Co4CuRhAl2 (Cmmm)

This crystal was built from Co4PtNiAl2 (Cmmm; itself made from Co2NiAl by substitution) by replacing Pt by Cu, then replacing Ni by Rh.

Method
We optimised the atoms and lattice with plane-wave PBEsol in VASP, keeping the symmetry. We then ran r2SCAN (GPAW) on the result. For comparison we relaxed it with the machine-learned potential PET-OMat-S.

Computing times, on virtual CPUs of a shared Intel Xeon server
Method | k-points | One run
PBEsol (VASP) | 9×9×7 | not given
r2SCAN (GPAW) | 9×9×7 | 11 min on 8 CPUs
rMS-RPBEl (VASP) | 9×9×7 | not given
PET-OMat-S | n/a | under 1 s on 1 CPU
PBEsol+DMFT (w2dynamics) | 10×10×8 | not given
One run is the wall time to compute the 8-atom cell from scratch, at fixed geometry with those k-points, plus any analysis of its bands, orbitals and charges, which differs between methods. DMFT's k-points and times are for primitive cells, which can have fewer atoms, and one run covers its bands and all the iterations of its loop.

The anisotropy is the energy with the spins across an axis, as a mean over such directions, less that with them along it. Here that axis is the orthorhombic axis of 7.08 Å. It is the spin-orbit part alone, with no dipolar or shape energy, for a perfectly ordered crystal at 0 K, from the magnetic force theorem on a finer k-mesh than the one listed (in the first method, 16×16×13). In tests on 17 metals, PBEsol gave the measured sign for 16, but came within a factor of two for only 10. Bulk Co4CuRhAl2 was computed with parallel spins. At its relaxed geometry under PBEsol, the lower of two antiparallel starts ends within 15 meV per magnetic atom, so the true order is left open.

Structure
The crystal is orthorhombic (Cmmm). Its primitive cell in fractional coordinates:
a, b, c = 4.363, 4.363, 5.062 Å; α, β, γ = 90°, 90°, 108.48°
Al 0 0 0
Al 0.5 0.5 0.5
Co 0 0.5 0.2523
Co 0.5 0 0.2523
Co 0.5 0 0.7477
Co 0 0.5 0.7477
Rh 0.5 0.5 0
Cu 0 0 0.5

Properties
Method | Formation energy (eV/atom) | Spin moment per atom (μB) | Volume per atom (Å³) | Magnetocrystalline anisotropy (positive for an easy axis), in meV/atom
PBEsol | −0.192 | 0.24 | 11.43 | −0.055
PET-OMat-S | −0.208 | n/a | 12.01 | n/a
r2SCAN | n/a | 0.83 | n/a | n/a

It has no band gap in PBEsol, and the states at the Fermi level are mainly Co d. Dynamical mean-field theory (PBEsol+DMFT in w2dynamics; U = 7.3 eV and J = 0.88 eV on Co d; U = 4.5 eV and J = 0.67 eV on Rh d) describes the paramagnet at 600 K. Such results depend on U and J. The paramagnet is a Fermi liquid. It has a mass enhancement of 1.9 and no large unscreened d moment.

Stability
At 0 K, PET-OMat-S finds no imaginary vibration in a supercell of 64 atoms.